Crystal record: Gd4BiSbN4 (P4/mmm)

This crystal was derived from Gd2BiO2 (I4/mmm) by making a 1 + 1 superlattice of Bi and Sb (100) planes, then replacing O by N.

How was it computed?
The geometry is from PBEsol (our DFT code, 420 eV cutoff) under symmetry constraints. Values from the hybrid HSE06 (our DFT code) and the machine-learned potential MACE-MPA-0 follow a separate relaxation.

Computing times, on virtual CPUs of a shared AMD EPYC server
Method | k-points | One run
PBEsol (our DFT code) | 9×9×3 | 93 s on 1 CPU
r2SCAN (our DFT code) | 9×9×3 | 1.7 min on 1 CPU
HSE06 (our DFT code) | 9×9×3 | 60 s on 16 CPUs
HISS (our DFT code) | 9×9×3 | 68 s on 16 CPUs
HSE06 (VASP) | 5×5×2 | not given
MACE-MPA-0 | n/a | under 1 s on 1 CPU
One run is the wall time to compute the 10-atom cell from scratch, at fixed geometry with those k-points, plus any analysis of its bands, orbitals and charges, which differs between methods.

A machine-learned potential finds that this structure, once disturbed, distorts and gains at least 47 meV per atom. PBEsol: Without U the 4f levels lie too near the Fermi level. HSE06: An open 4f shell can settle in one of several states, which need not be the lowest. HSE06 tends to make a metal's bands too wide and its moments too large, so a GGA is often nearer to measurement. Bulk Gd4BiSbN4 was computed with parallel spins. At its relaxed geometry under PBEsol, the lower of two antiparallel starts ends about 100 meV per magnetic atom higher, and no other order was tried.

Where are the atoms?
{"space_group": "P4/mmm (No. 123)", "abc_angstrom": [3.95, 3.95, 13.15], "angles": [90, 90, 90], "sites": [["N", "4i", 0, 0.5, 0.2449], ["Gd", "2g", 0, 0, 0.323], ["Gd", "2h", 0.5, 0.5, 0.1657], ["Sb", "1a", 0, 0, 0], ["Bi", "1d", 0.5, 0.5, 0.5]]}

What does the calculation predict?
Method | Formation energy (eV/atom) | Spin moment per atom (μB) | Volume per atom (Å³) | Bulk modulus (GPa)
PBEsol | −0.928 | 2.47 | 20.52 | 45
HSE06 | −0.724 | 2.45 | 21.93 | n/a
MACE-MPA-0 | −0.876 | n/a | 21.38 | n/a

It has no band gap in PBEsol. It has none in HSE06 or HISS either.

What is known of its stability?
At 0 K, PBEsol finds no imaginary vibration at the zone centre, though MACE-MPA-0 finds it unstable, with imaginary vibration at the zone centre (down to 50i cm⁻¹).